Crystal record: CaMg2Se3 (Immm)

CaMg2Se3 was modelled from CaMg2S3 (Immm) by replacing S by Se.

We optimised the atoms and lattice with plane-wave r2SCAN in our DFT code, keeping the symmetry. For comparison we relaxed it with PBEsol (our DFT code) and the machine-learned potential PET-MAD-S 1.6.

Computing times, on virtual CPUs of a shared AMD EPYC server
Method | k-points | One run
r2SCAN (our DFT code) | 8×8×8 | 64 s on 1 CPU
PBEsol (our DFT code) | 8×8×8 | 52 s on 1 CPU
r2SCAN+D4 (our DFT code) | 8×8×8 | 30 s on 1 CPU
SCAN+rVV10 (VASP) | 8×8×8 | not given
HSE06 (our DFT code) | 4×4×4 | 70 s on 1 CPU
ωB97X (VASP) | 4×4×4 | not given
PET-MAD-S 1.6 | n/a | under 1 s on 1 CPU
One run is the wall time to compute the 6-atom cell from scratch, at fixed geometry with those k-points, plus any analysis of its bands, orbitals and charges, which differs between methods.

Property | Method and value
Band gap (eV) | r2SCAN gives 2.94, PBEsol gives 2.17
Formation energy (eV/atom) | r2SCAN gives −1.718, PBEsol gives −1.501, PET-MAD-S 1.6 gives −1.731
Volume per atom (Å³) | r2SCAN gives 22.43, PBEsol gives 21.97, PET-MAD-S 1.6 gives 22.46
Mean static permittivity | r2SCAN gives 19.9, PBEsol gives 18.4
Bulk modulus (GPa) | PBEsol gives 59, PET-MAD-S 1.6 gives 60

In r2SCAN the gap is nearly direct; the valence edge is mainly Se p; the conduction edge is mainly Mg s. ωB97X typically makes a semiconductor's gap 4.2 eV too wide. The hybrid ωB97X in the program VASP disagrees on the band gap, giving 7.61 eV.

At 0 K, r2SCAN finds no imaginary vibration at the zone centre.

The crystal is orthorhombic (Immm). Its primitive cell in JSON:
{"lattice_angstrom": [[-3.9619, 0.0, 0.0], [0.0, 5.6989, 0.0], [1.981, -2.8494, -5.9596]], "species": ["Mg", "Mg", "Se", "Se", "Se", "Ca"], "fractional": [[0.667, 0.667, 0.334], [0.333, 0.333, 0.666], [0.0, 0.5, 0.0], [0.3214, 0.8214, 0.6429], [0.6786, 0.1786, 0.3571], [0.0, 0.0, 0.0]]}